Orthorhombic CPb3 from first principles

This crystal was built from GeSi3 (Pmmn; itself made from Si by substitution) by replacing Si by Pb, then replacing Ge by C.

How was it computed?
We optimised the atoms and lattice with plane-wave r2SCAN in VASP, keeping the symmetry. For comparison we relaxed it with PBEsol (VASP).

Computing times, on virtual CPUs of a shared Intel Xeon server
Method | k-points | One run
r2SCAN (VASP) | 9×4×6 | not given
r2SCAN (GPAW) | 9×4×6 | 3.5 min on 8 CPUs
PBEsol (VASP) | 9×4×6 | not given
TPSS (VASP) | 9×4×6 | not given
OFR2 (VASP) | 9×4×6 | not given
HSE06 (VASP) | 8×4×6 | not given
One run is the wall time to compute the 8-atom cell from scratch, at fixed geometry with those k-points, plus any analysis of its bands, orbitals and charges, which differs between methods. HSE06 (VASP) takes its exact exchange from every second k-point along each axis.

An atom moved by 0.8 Å as the cell relaxed, so its bonds may not be those that it was built with. The cell's proportions changed by 50% as it relaxed. The formation energy's elemental references include diamond-cubic C. The density of states is a broadened average over interpolated bands, and can be 20% or more from the value at the Fermi level itself.

Where are the atoms?
The crystal is orthorhombic (Pmmn). Its primitive cell in JSON:
{"lattice_angstrom": [[3.6269, 0.0, 0.0], [0.0, 8.2786, 0.0], [0.0, 0.0, 7.7207]], "species": ["Pb", "Pb", "Pb", "Pb", "Pb", "Pb", "C", "C"], "fractional": [[0.0, 0.7507, 0.1818], [0.0, 0.5, 0.5085], [0.0, 0.2493, 0.1818], [0.5, 0.2507, 0.8182], [0.5, 0.0, 0.4915], [0.5, 0.7493, 0.8182], [0.0, 0.0, 0.3051], [0.5, 0.5, 0.6949]]}

What is known of its stability?
In r2SCAN it is unstable against its elements.

What does the calculation predict?
Formation energy (eV/atom): r2SCAN gives 0.791, PBEsol gives 0.883
Volume per atom (Å³): r2SCAN gives 28.98, PBEsol gives 27.89
Density of states at E_F (states/eV per atom): r2SCAN gives 0.44, PBEsol gives 0.44

It has no band gap in r2SCAN, and the states at the Fermi level are mainly Pb p. It has none in HSE06 either. The machine-learned potential SevenNet-l3i5 has no result, as it relaxes the parent to another structure.